Relaxed structures: FeAlF5

Films of FeAlF5 with (100) faces were cut to different thicknesses. Each has the bulk's composition, and bare surfaces. The in-plane lattice was held at the bulk's, and all atoms relaxed.

FeAlF5 (Immm), spin-polarized, relaxed in PBE (Quantum ESPRESSO):
{"group": "Immm", "cell": {"a": 3.616, "b": 6.314, "c": 7.525}, "sites": [["Al", "2c", 0, 0, 0.5], ["F", "2d", 0, 0.5, 0], ["F", "4h", 0, 0.2917, 0.5], ["F", "4i", 0, 0, 0.2579], ["Fe", "2a", 0, 0, 0]]}

The (100) surface of FeAlF5 (Immm), 3.6 Å film, spin-polarized, relaxed in PBE (Quantum ESPRESSO):
14
Lattice="7.5245 0 0 0 6.3136 0 0 0 14.8045" pbc="T T F"
F 3.762 0 6.227
F 0 1.513 6.282
F 0 4.801 6.282
F 1.889 3.157 6.661
F 5.636 3.157 6.661
Al 0 3.157 6.889
Fe 3.762 3.157 7.141
Fe 0 0 7.664
Al 3.762 0 7.916
F 1.873 0 8.143
F 5.651 0 8.143
F 3.762 1.644 8.523
F 3.762 4.67 8.523
F 0 3.157 8.578

The (100) surface of FeAlF5 (Immm), 5.4 Å film, spin-polarized, relaxed in PBE (Quantum ESPRESSO):
21
Lattice="7.5245 0 0 0 6.3136 0 0 0 16.6091" pbc="T T F"
F 1.848 3.157 6.178
F 5.677 3.157 6.178
F 0 1.425 6.465
Al 0 3.157 6.54
F 0 4.888 6.465
F 3.762 0 6.561
Fe 3.762 3.157 6.631
Fe 0 0 8.305
F 1.89 0 8.305
Al 3.762 0 8.305
F 5.634 0 8.305
F 3.762 1.911 8.305
F 0 3.157 8.305
F 3.762 4.403 8.305
F 3.762 0 10.048
Fe 3.762 3.157 9.978
F 0 1.425 10.144
Al 0 3.157 10.069
F 0 4.888 10.144
F 1.848 3.157 10.431
F 5.677 3.157 10.431

The (100) surface of FeAlF5 (Immm), 7.2 Å film, spin-polarized, relaxed in PBE (Quantum ESPRESSO):
28
Lattice="7.5245 0 0 0 6.3136 0 0 0 18.4136" pbc="T T F"
F 1.841 3.157 6.315
F 5.684 3.157 6.315
F 3.762 0 6.39
F 0 1.429 6.425
F 0 4.885 6.425
Al 0 3.157 6.667
Fe 3.762 3.157 6.758
Fe 0 0 8.019
Al 3.762 0 8.112
F 1.913 0 8.257
F 5.612 0 8.257
F 3.762 1.839 8.31
F 3.762 4.474 8.31
F 0 3.157 8.412
F 3.762 0 10.002
F 0 1.317 10.103
F 0 4.996 10.103
F 1.85 3.157 10.157
F 5.675 3.157 10.157
Al 0 3.157 10.302
Fe 3.762 3.157 10.394
Fe 0 0 11.656
Al 3.762 0 11.747
F 3.762 1.728 11.988
F 0 3.157 12.023
F 3.762 4.586 11.988
F 1.922 0 12.099
F 5.603 0 12.099

The (100) surface of FeAlF5 (Immm), 9.0 Å film, spin-polarized, relaxed in PBE (Quantum ESPRESSO):
35
Lattice="7.5245 0 0 0 6.3136 0 0 0 20.2181" pbc="T T F"
F 1.843 3.157 6.211
F 5.682 3.157 6.211
F 3.762 0 6.506
F 0 1.416 6.459
F 0 4.897 6.459
Al 0 3.157 6.57
Fe 3.762 3.157 6.691
Fe 0 0 8.186
Al 3.762 0 8.239
F 1.922 0 8.331
F 5.603 0 8.331
F 3.762 1.874 8.329
F 0 3.157 8.316
F 3.762 4.439 8.329
F 3.762 0 10.109
F 0 1.336 10.109
Al 0 3.157 10.109
F 1.829 3.157 10.109
Fe 3.762 3.157 10.109
F 5.696 3.157 10.109
F 0 4.977 10.109
F 1.922 0 11.887
F 5.603 0 11.887
F 3.762 1.874 11.889
F 0 3.157 11.902
F 3.762 4.439 11.889
Fe 0 0 12.032
Al 3.762 0 11.979
Fe 3.762 3.157 13.528
Al 0 3.157 13.648
F 3.762 0 13.712
F 0 1.416 13.759
F 0 4.897 13.759
F 1.843 3.157 14.007
F 5.682 3.157 14.007
